DyZrFeSn4 (Cmcm)

The starting structure is that of Zr2CuGe4 (Cmcm), with the Zr on one of its sites replaced by Dy, Cu replaced by Fe, and Ge replaced by Sn.

VASP relaxed the atoms and the lattice in PBE, with PBE PAW potentials (Fe_pv, Zr_sv, Sn_d, Dy_3), a 520 eV cutoff, Gaussian smearing of 0.1 eV and 6×6×1 k-points along the computed cell's own vectors. The spins are collinear and spin–orbit coupling is left out, so no moment has an orbital part. An atom's moment is the part within a sphere round it, so the atoms' moments needn't add up to the cell's. In a test, such moments on V to Ni lay typically 0.2 to 0.4 μB from measured ordered moments. In a test, a search of spin orders like the one below ended with antiparallel spins for three in four known antiferromagnets, and with parallel ones for seven in eight ferromagnets.

Computing times, on virtual CPUs of a shared Intel Xeon server
Method | k-points | Work | Runs | Total CPU time
PBE (VASP) | 6×6×1 | 1 cell of 28 atoms, relaxed | 9 | 20 h
A total includes any relaxation, mostly from another method's geometry, and further runs for band edges, spin states, other properties or references, whose cells and meshes can differ.

A machine-learned potential finds that the relaxed structure, once disturbed, distorts and gains about 7 meV per atom or more. The 4f electrons of Dy are frozen in the core, as in Dy³⁺, so no computed moment includes theirs. By Hund's rules the free ion has 10 μB, from spin and orbit together, and a crystal's field can lower that. The PBE formation energy is against the pure elements, each relaxed by the same method, and has no fitted corrections. In a test on known compounds, such values lay typically 0.05 eV per atom from measured enthalpies, and over 0.18 in one case of ten. It doesn't show whether the crystal is stable against other compounds.

The crystal is orthorhombic (Cmcm). Its 28-atom cell in extended XYZ format, in Å:
28
Lattice="4.2352 0 0 0 0 4.2719 0 -35.4275 0" pbc="T T T"
Fe 2.118 -26.552 1.068
Fe 0 -26.589 3.204
Fe 0 -8.838 1.068
Fe 2.118 -8.876 3.204
Zr 2.118 -19.286 3.204
Zr 0 -33.855 1.068
Zr 0 -1.572 3.204
Zr 2.118 -16.141 1.068
Sn 0 -31.507 3.204
Sn 2.118 -21.634 1.068
Sn 2.118 -24.979 3.204
Sn 0 -28.162 1.068
Sn 0 -18.781 1.068
Sn 2.118 -34.36 3.204
Sn 2.118 -31.475 1.068
Sn 0 -21.666 3.204
Sn 2.118 -13.793 3.204
Sn 0 -3.92 1.068
Sn 0 -7.266 3.204
Sn 2.118 -10.448 1.068
Sn 2.118 -1.068 1.068
Sn 0 -16.646 3.204
Sn 0 -13.761 1.068
Sn 2.118 -3.953 3.204
Dy 2.118 -28.989 3.204
Dy 0 -24.152 1.068
Dy 0 -11.275 3.204
Dy 2.118 -6.439 1.068

Spin moments in μB, without the 4f electrons of Dy, in the same order of atoms:
PBE: 2.51 2.51 −2.51 −2.51 −0.01 −0.01 0.01 0.01 0.00 0.00 −0.06 −0.06 0.00 0.00 0.00 0.00 0.00 0.00 0.06 0.06 0.00 0.00 0.00 0.00 −0.05 −0.05 0.05 0.05

Property | Method and value
Net spin moment of the 28-atom cell, without the 4f electrons of Dy | PBE gives 0.00 μB
Formation energy | PBE gives −0.350 eV/atom
Volume | PBE gives 22.89 Å³ per atom

In PBE the state given has antiparallel spins that cancel, and no gap or one of under 0.1 eV. Its spins started with sizes of 3 μB on Fe. The cell was doubled to hold this order. The crystal was first relaxed from a start with parallel spins, and two other patterns of signs were then tried at that geometry. The lower lay 2 meV per atom of Fe below the first state, so it was relaxed in its turn and is the one given. The first had parallel spins, with a net moment of 9.57 μB for this cell. So small a difference leaves the true order open. The relaxation kept the symmetry of the atoms and their starting spins. Any distortions of under 0.02 Å were then averaged out.